Crystal record: Sn3SiO8 (P-4m2)

Sn3SiO8 was built from SiO2 (Fd-3m) by replacing 75% of the Si by Sn in an ordered pattern.

r2SCAN: meta-GGA DFT (VASP), gave the structure
HSE06: hybrid DFT (VASP), relaxed for itself
PBEsol: plane-wave DFT (VASP), relaxed for itself

Computing times, on virtual CPUs of a shared Intel Xeon server
Method | k-points | One run
r2SCAN (VASP) | 5×5×4 | 4.7 min on 2 CPUs
PBEsol (VASP) | 5×5×4 | 4.3 min on 1 CPU
LAK (VASP) | 5×5×4 | 13 min on 1 CPU
MVS (VASP) | 5×5×4 | 29 min on 1 CPU
HSE06 (VASP) | 3×3×2 | 7.1 min on 12 CPUs
revPBE0 (VASP) | 3×3×2 | 5.8 min on 8 CPUs
One run is the wall time to compute the 12-atom cell from scratch, at fixed geometry with those k-points, plus any analysis of its bands, orbitals and charges, which differs between methods. Semilocal runs correct the energies, forces and stresses of HSE06 (VASP) and revPBE0 (VASP) for a coarse k-mesh, and a single run's time leaves them out.

A machine-learned potential finds that this structure, once disturbed, distorts and gains at least 113 meV per atom. The HSE06 k-mesh is coarse, which can put its gap about 0.05 eV off.

data_Sn3SiO8
_symmetry_space_group_name_H-M 'P-4m2'
_symmetry_Int_Tables_number 115
_cell_length_a 5.943
_cell_length_b 5.943
_cell_length_c 8.589
_cell_angle_alpha 90
_cell_angle_beta 90
_cell_angle_gamma 90
loop_
_atom_site_label
_atom_site_fract_x
_atom_site_fract_y
_atom_site_fract_z
O1 0.2477 0 0.3595
O2 0.5 0.2742 0.1052
Sn1 0.5 0 0.2235
Sn2 0 0 0.5
Si1 0.5 0.5 0

Si has 4 O at 1.62 Å; Sn has 4 O at 1.90 to 1.92 Å.

Property | Method and value
Band gap (eV) | r2SCAN gives 2.87, HSE06 gives 4.12, PBEsol gives 2.08
Formation energy (eV/atom) | r2SCAN gives −1.744, HSE06 gives −1.690, PBEsol gives −1.627
Volume per atom (Å³) | r2SCAN gives 25.28, HSE06 gives 25.05, PBEsol gives 25.38
Harmonic-mean electron mass (m_e) | r2SCAN gives 0.393, HSE06 gives 0.397, PBEsol gives 0.357

In r2SCAN the gap is nearly direct in this ordered cell; the valence edge is mainly O p; the conduction edge is mainly Sn s and O s.

At 0 K, the machine-learned potential MACE-MPA-0 finds it unstable, with imaginary vibration at the zone centre (down to 149i cm⁻¹).